Relaxed structures: Nd2Hf2O7

In Nd2Hf2O7, every Nd atom was replaced by La or Sm. Each began in the structure of Nd2Hf2O7, and the atoms and the lattice relaxed within its symmetry.

Nd2Hf2O7 (Fd-3m), spin-polarized, relaxed in PBE:
{"group": "Fd-3m", "origin": 2, "cell": {"a": 10.7}, "sites": [["Hf", "16c", 0, 0, 0], ["Nd", "16d", 0, 0, 0.5], ["O", "8b", 0.125, 0.125, 0.625], ["O", "48f", 0.0836, 0.375, 0.375]]}

Sm2Hf2O7 (Fd-3m), spin-polarized, relaxed in PBE:
{"group": "Fd-3m", "origin": 2, "cell": {"a": 10.655}, "sites": [["Hf", "16c", 0, 0, 0], ["O", "8b", 0.125, 0.125, 0.625], ["O", "48f", 0.0844, 0.375, 0.375], ["Sm", "16d", 0, 0, 0.5]]}
